Relaxed structures: BN

Sheets with different numbers of (0001) layers were taken from layered BN, stacked as in the bulk. Each sheet stands free in vacuum, and its atoms and in-plane lattice relaxed.

A sheet of BN (R3m), 1 layer, relaxed in rev-vdW-DF2 (VASP):
2
Lattice="2.5094 0 0 -1.2547 2.1732 0 0 0 13.0039" pbc="T T F"
B 0 0 6.502
N 1.255 0.724 6.502

A sheet of BN (R3m), 2 layers, relaxed in rev-vdW-DF2 (VASP):
4
Lattice="2.51 0 0 -1.255 2.1737 0 0 0 16.2415" pbc="T T F"
B 0 0 6.48
N 1.255 0.725 6.48
B 1.255 0.725 9.761
N 0 1.449 9.762

A sheet of BN (R3m), 4 layers, relaxed in rev-vdW-DF2 (VASP):
8
Lattice="2.5102 0 0 -1.2551 2.1739 0 0 0 22.7167" pbc="T T F"
B 0 0 6.452
N 1.255 0.725 6.451
B 1.255 0.725 9.726
N 0 1.449 9.727
N 0 0 12.991
B 0 1.449 12.99
B 0 0 16.264
N 1.255 0.725 16.266
